Relaxed structures: CoC2N2S2

Sheets with different numbers of (001) layers were taken from layered CoC2N2S2, stacked as in the bulk. Each sheet stands free in vacuum, and its atoms and in-plane lattice relaxed.

A sheet of CoC2N2S2 (C2/m), 1 layer, spin-polarized, relaxed in rVV10:
7
Lattice="3.6371 0 0 -1.8185 5.1477 0 0 0 16.0107" pbc="T T F"
S 1.819 0.772 6.49
C 1.819 2.403 6.782
N 1.819 3.541 7.08
Co 0 0 8.005
N 0 1.607 8.931
C 0 2.744 9.229
S 0 4.376 9.52

A sheet of CoC2N2S2 (C2/m), 2 layers, spin-polarized, relaxed in rVV10:
14
Lattice="3.6422 0 0 -1.8211 5.1453 0 0 0 21.7132" pbc="T T F"
S 1.821 0.749 6.476
C 1.821 2.38 6.768
N 1.821 3.517 7.068
Co 1.821 5.123 7.995
N 0 1.587 8.915
C 0 2.724 9.213
S 0 4.358 9.498
S 1.821 2.461 12.216
C 1.821 4.095 12.5
N 0 0.087 12.799
Co 0 1.696 13.719
N 0 3.303 14.645
C 0 4.44 14.945
S 1.821 0.925 15.237

A sheet of CoC2N2S2 (C2/m), 3 layers, spin-polarized, relaxed in rVV10:
21
Lattice="3.6434 0 0 -1.8217 5.145 0 0 0 27.4157" pbc="T T F"
S 1.822 0.769 6.475
C 1.822 2.4 6.767
N 1.822 3.537 7.066
Co 1.822 5.143 7.993
N 0 1.608 8.913
C 0 2.745 9.211
S 0 4.379 9.496
S 1.822 2.44 12.202
C 1.822 4.074 12.488
N 0 0.065 12.786
Co 0 1.674 13.708
N 0 3.283 14.629
C 0 4.419 14.928
S 1.822 0.908 15.214
S 1.822 4.114 17.92
C 0 0.603 18.205
N 0 1.74 18.503
Co 0 3.35 19.423
N 0 4.956 20.35
C 1.822 0.948 20.649
S 1.822 2.579 20.941
